Mo4InS8 (F-43m)

This crystal was derived from Mo4GaS8 (F-43m) by replacing Ga by In.

PBEsol: plane-wave DFT (GPAW), gave the structure
MACE-MPA-0: machine-learned potential, relaxed for itself

Computing times, on virtual CPUs of a shared server
Method | k-points | One run
PBEsol (GPAW) | 6×6×6 | 2 min on 6 CPUs
MACE-MPA-0 | n/a | under 1 s on 1 CPU
One run is the wall time to compute the 13-atom cell from scratch, at fixed geometry with those k-points, plus any analysis of its bands, orbitals and charges, which differs between methods.

The density of states is a broadened average over interpolated bands, and can be 20% or more from the value at the Fermi level itself. The orbitals' densities at the program's own Fermi level add up to more than the PBEsol density of states. Two such values in three are over 10% too low, and some by half. The formation energy's elemental references include the S8 molecule. The spins were started parallel, and another order may lie lower.

The crystal is cubic (F-43m). Its primitive cell in POSCAR format:
Mo4InS8
1.0
0 4.9038 4.9038
4.9038 0 4.9038
4.9038 4.9038 0
S In Mo
8 1 4
Direct
0.642 0.642 0.0741
0.642 0.642 0.642
0.642 0.0741 0.642
0.0741 0.642 0.642
0.1329 0.1329 0.6014
0.6014 0.1329 0.1329
0.1329 0.6014 0.1329
0.1329 0.1329 0.1329
0.5 0.5 0.5
0.8977 0.8977 0.8977
0.8977 0.3068 0.8977
0.3068 0.8977 0.8977
0.8977 0.8977 0.3068

At 0 K, MACE-MPA-0 finds no imaginary vibration at the zone centre.

Formation energy (eV/atom): PBEsol gives −0.836, MACE-MPA-0 gives −0.734
Spin moment per atom (μB): PBEsol gives 0.05
Volume per atom (Å³): PBEsol gives 18.14, MACE-MPA-0 gives 18.97
Bulk modulus (GPa): MACE-MPA-0 gives 95
Density of states within 0.4 eV of E_F (states/eV per atom): PBEsol gives 0.38

It has no band gap in PBEsol, and the states at the Fermi level are mainly Mo d.